Relaxed structures: SrCaPt

One point defect at a time was put into SrCaPt: Ca vacancy; Sr-on-Ca antisite. The perfect cell has 48 atoms. Its lattice was held, and the atoms relaxed.

SrCaPt (F-43m), relaxed in r2SCAN:
{"group": "F-43m", "cell": {"a": 7.149}, "sites": [["Ca", "4b", 0, 0, 0.5], ["Pt", "4d", 0.25, 0.25, 0.75], ["Sr", "4a", 0, 0, 0]]}

SrCaPt (F-43m), relaxed in PBEsol:
{"group": "F-43m", "cell": {"a": 7.075}, "sites": [["Ca", "4b", 0, 0, 0.5], ["Pt", "4d", 0.25, 0.25, 0.75], ["Sr", "4a", 0, 0, 0]]}

SrCaPt (F-43m), relaxed in r2SCAN+D3(BJ)+SOC:
{"group": "F-43m", "cell": {"a": 7.089}, "sites": [["Ca", "4b", 0, 0, 0.5], ["Pt", "4d", 0.25, 0.25, 0.75], ["Sr", "4a", 0, 0, 0]]}

A neutral Ca vacancy in SrCaPt (F-43m), 48-atom cell, relaxed in r2SCAN:
{"group": "I-43m", "cell": {"a": 14.299}, "sites": [["Ca", "6b", 0, 0, 0.5], ["Ca", "24g", 0.0132, 0.254, 0.746], ["Pt", "8c", 0.1403, 0.1403, 0.8597], ["Pt", "24g", 0.1195, 0.1195, 0.3709], ["Sr", "8c", 0.2362, 0.2362, 0.2362], ["Sr", "12d", 0, 0.25, 0.5], ["Sr", "12e", 0, 0, 0.2249]]}

A neutral Ca vacancy in SrCaPt (F-43m), 48-atom cell, relaxed in PBEsol:
{"group": "I-43m", "cell": {"a": 14.149}, "sites": [["Ca", "6b", 0, 0, 0.5], ["Ca", "24g", 0.0131, 0.254, 0.746], ["Pt", "8c", 0.1405, 0.1405, 0.8595], ["Pt", "24g", 0.1193, 0.1193, 0.3706], ["Sr", "8c", 0.236, 0.236, 0.236], ["Sr", "12d", 0, 0.25, 0.5], ["Sr", "12e", 0, 0, 0.2241]]}

A neutral Ca vacancy in SrCaPt (F-43m), 48-atom cell, relaxed in r2SCAN+D3(BJ)+SOC:
{"group": "I-43m", "cell": {"a": 14.179}, "sites": [["Ca", "6b", 0, 0, 0.5], ["Ca", "24g", 0.0126, 0.2542, 0.7458], ["Pt", "8c", 0.1399, 0.1399, 0.8601], ["Pt", "24g", 0.1194, 0.1194, 0.3707], ["Sr", "8c", 0.2365, 0.2365, 0.2365], ["Sr", "12d", 0, 0.25, 0.5], ["Sr", "12e", 0, 0, 0.2246]]}

A neutral Sr-on-Ca antisite in SrCaPt (F-43m), 48-atom cell, relaxed in r2SCAN:
{"group": "I-43m", "cell": {"a": 14.299}, "sites": [["Ca", "6b", 0, 0, 0.5], ["Ca", "24g", 0.0008, 0.2504, 0.7496], ["Pt", "8c", 0.1274, 0.1274, 0.8726], ["Pt", "24g", 0.1247, 0.1247, 0.3752], ["Sr", "2a", 0, 0, 0], ["Sr", "8c", 0.2489, 0.2489, 0.2489], ["Sr", "12d", 0, 0.25, 0.5], ["Sr", "12e", 0, 0, 0.2518]]}

A neutral Sr-on-Ca antisite in SrCaPt (F-43m), 48-atom cell, relaxed in PBEsol:
{"group": "I-43m", "cell": {"a": 14.149}, "sites": [["Ca", "6b", 0, 0, 0.5], ["Ca", "24g", 0.0007, 0.2504, 0.7496], ["Pt", "8c", 0.1273, 0.1273, 0.8727], ["Pt", "24g", 0.1247, 0.1247, 0.3751], ["Sr", "2a", 0, 0, 0], ["Sr", "8c", 0.2489, 0.2489, 0.2489], ["Sr", "12d", 0, 0.25, 0.5], ["Sr", "12e", 0, 0, 0.2516]]}

A neutral Sr-on-Ca antisite in SrCaPt (F-43m), 48-atom cell, relaxed in r2SCAN+D3(BJ)+SOC:
{"group": "I-43m", "cell": {"a": 14.179}, "sites": [["Ca", "6b", 0, 0, 0.5], ["Ca", "24g", 0.0009, 0.2504, 0.7496], ["Pt", "8c", 0.1274, 0.1274, 0.8726], ["Pt", "24g", 0.1247, 0.1247, 0.3751], ["Sr", "2a", 0, 0, 0], ["Sr", "8c", 0.2487, 0.2487, 0.2487], ["Sr", "12d", 0, 0.25, 0.5], ["Sr", "12e", 0, 0, 0.2517]]}
